Computed properties of Li2HfWO6 (C2)

Li2HfWO6 was built from Li2HfMoO6 (C2; itself made from LiNbO3 by substitution) by replacing Mo by W.

How was it computed?
The geometry is from PBE (VASP, 520 eV cutoff) under symmetry constraints. Single-point runs followed with the hybrid HSE06@PBE (GPAW). Values from the machine-learned potential CHGNet 0.3.0 follow a separate relaxation.

Computing times, on virtual CPUs of a shared server
Method | k-points | One run
PBE (VASP) | 5×5×5 | not given
HSE06@PBE (GPAW) | 3×3×3 | 2.4 min on 2 CPUs
CHGNet 0.3.0 | n/a | under 1 s on 1 CPU
One run is the wall time to compute the 10-atom cell from scratch, at fixed geometry with those k-points, plus any analysis of its bands, orbitals and charges, which differs between methods.

A machine-learned potential finds that this structure, once disturbed, distorts and gains at least 6 meV per atom. The HSE06@PBE k-mesh misses a band edge, which was reached by a step of 0.09 eV along the PBE bands. Spin-orbit coupling is left out of the properties listed below, though the crystal holds W.

Where are the atoms?
The crystal is monoclinic (C2). Its primitive cell in POSCAR format:
Li2HfWO6
1.0
-0.5049 -4.8952 -2.5097
-0.5049 4.8952 -2.5097
5.1302 0 -0.0005
Li O W Hf
2 6 1 1
Direct
0.3174 0.6826 0.5
0.6559 0.3441 0.5
0.2051 0.1756 0.203
0.8244 0.7949 0.797
0.5294 0.9472 0.2349
0.0528 0.4706 0.7651
0.4463 0.0394 0.7693
0.9606 0.5537 0.2307
0.1611 0.8389 0
0.847 0.153 0

What does the calculation predict?
Method | Band gap (eV) | Formation energy (eV/atom) | Volume per atom (Å³) | Highest TO phonon at Γ (cm⁻¹)
PBE | 3.45 | −2.574 | 12.61 | 764
HSE06@PBE | 5.26 | n/a | n/a | n/a
CHGNet 0.3.0 | n/a | n/a | 12.76 | 743

In PBE the gap is indirect; the valence edge is mainly O p; the conduction edge is mainly W d.

What is known of its stability?
At 0 K, PBE finds it unstable against strain.